Computed properties of Lu4ZrO4Se4 (C2/m)

Lu4ZrO4Se4 was derived from Lu4TiO4Se4 (C2/m; itself made from Gd4TiO4Se4 by substitution) by replacing Ti by Zr.

PBE: plane-wave DFT (Quantum ESPRESSO), gave the structure
MACE-MPA-0: machine-learned potential, relaxed for itself
r2SCAN: meta-GGA DFT (VASP), at the PBE geometry
PBEsol: plane-wave DFT (VASP), at the PBE geometry

Computing times, on virtual CPUs of a shared server
Method | k-points | One run
PBE (Quantum ESPRESSO) | 7×7×7 | 9.5 min on 16 CPUs
PBEsol (VASP) | 7×7×7 | not given
r2SCAN (VASP) | 7×7×7 | not given
MACE-MPA-0 | n/a | under 1 s on 1 CPU
One run is the wall time to compute the 13-atom cell from scratch, at fixed geometry with those k-points, plus any analysis of its bands, orbitals and charges, which differs between methods.

PBE (Quantum ESPRESSO): With a pseudopotential that has Lu's f shell in the core, Lu's bonds to O and F come out up to 2% shorter than in all-electron runs with the same functional, and volumes up to 6% smaller.

data_Lu4ZrO4Se4
_symmetry_space_group_name_H-M 'C2/m'
_symmetry_Int_Tables_number 12
_cell_length_a 15.366
_cell_length_b 3.671
_cell_length_c 9.707
_cell_angle_alpha 90
_cell_angle_beta 117.03
_cell_angle_gamma 90
loop_
_atom_site_label
_atom_site_fract_x
_atom_site_fract_y
_atom_site_fract_z
O1 0.3153 0 0.586
O2 0.0549 0 0.2392
Zr1 0 0 0
Se1 0.1162 0 0.6322
Se2 0.6344 0 0.0228
Lu1 0.5304 0 0.3411
Lu2 0.2227 0 0.3373

Zr has 2 O at 2.08 and 4 Se at 2.70 Å.

Property | Method and value
Band gap (eV) | PBE gives 0.62, r2SCAN gives 0.91, PBEsol gives 0.57
Formation energy (eV/atom) | PBE gives −2.714, MACE-MPA-0 gives −2.777
Volume per atom (Å³) | PBE gives 18.76, MACE-MPA-0 gives 18.94
Bulk modulus (GPa) | MACE-MPA-0 gives 73
Harmonic-mean electron mass (m_e) | PBEsol gives 0.265
Harmonic-mean hole mass (m_e) | PBEsol gives 0.42

In PBE the gap is indirect; the valence edge is mainly Se p; the conduction edge is mainly Zr d.

At 0 K, MACE-MPA-0 finds no imaginary vibration in a supercell of 26 atoms.